Computed properties of Ti3Ga3Al2 (Pmmm)

The starting structure is a calculated one from the Alexandria database (agm005573755).

We optimised the atoms and lattice with plane-wave r2SCAN in our DFT code, keeping the symmetry. For comparison we relaxed it with the hybrid HSE06 (our DFT code), PBEsol (our DFT code) and the machine-learned potential PET-OMAD-S.

Computing times, on virtual CPUs of a shared AMD EPYC server
Method | k-points | One run
r2SCAN (our DFT code) | 9×9×5 | 52 s on 1 CPU
r2SCAN (VASP) | 9×9×5 | not given
PBEsol (our DFT code) | 9×9×5 | 37 s on 1 CPU
r2SCAN+SOC (our DFT code) | 9×9×5 | 79 s on 2 CPUs
mBEEF (VASP) | 9×9×5 | not given
HSEsol (our DFT code) | 7×7×4 | 56 s on 4 CPUs
HSE06 (our DFT code) | 7×7×4 | 46 s on 4 CPUs
PET-OMAD-S | n/a | under 1 s on 1 CPU
One run is the wall time to compute the 8-atom cell from scratch, at fixed geometry with those k-points, plus any analysis of its bands, orbitals and charges, which differs between methods.

HSE06 tends to make a metal's bands too wide and its moments too large, so a GGA is often nearer to measurement. The density of states is a broadened average over interpolated bands, and can be 20% or more from the value at the Fermi level itself.

Orthorhombic, Pmmm (No. 47), with a = 3.852 Å, b = 4.019 Å, c = 8.044 Å
Al 2r (0, 1/2, 0.239)
Ti 1a (0, 0, 0), 2s (1/2, 0, 0.269)
Ga 1c (0, 0, 1/2), 1f (1/2, 1/2, 0), 1h (1/2, 1/2, 1/2)

Formation energy (eV/atom): r2SCAN gives −0.475, HSE06 gives −0.480, PBEsol gives −0.468, PET-OMAD-S gives −0.461
Volume per atom (Å³): r2SCAN gives 15.57, HSE06 gives 15.60, PBEsol gives 15.32, PET-OMAD-S gives 15.30
Bulk modulus (GPa): r2SCAN gives 118, HSE06 gives 119, PBEsol gives 118, PET-OMAD-S gives 104
Density of states at E_F (states/eV per atom): r2SCAN gives 0.49, HSE06 gives 0.39, PBEsol gives 0.54
Shear modulus (GPa): r2SCAN gives 81, HSE06 gives 84, PBEsol gives 78, PET-OMAD-S gives 66
Debye temperature from elasticity (K): r2SCAN gives 509, HSE06 gives 519, PBEsol gives 500, PET-OMAD-S gives 460
Highest phonon at Γ (cm⁻¹): HSE06 gives 333, PBEsol gives 331, PET-OMAD-S gives 322

It has no band gap in r2SCAN, and the states at the Fermi level are mainly Ti d. It has none in HSEsol or HSE06 either.

At 0 K, PBEsol finds no imaginary vibration at the zone centre.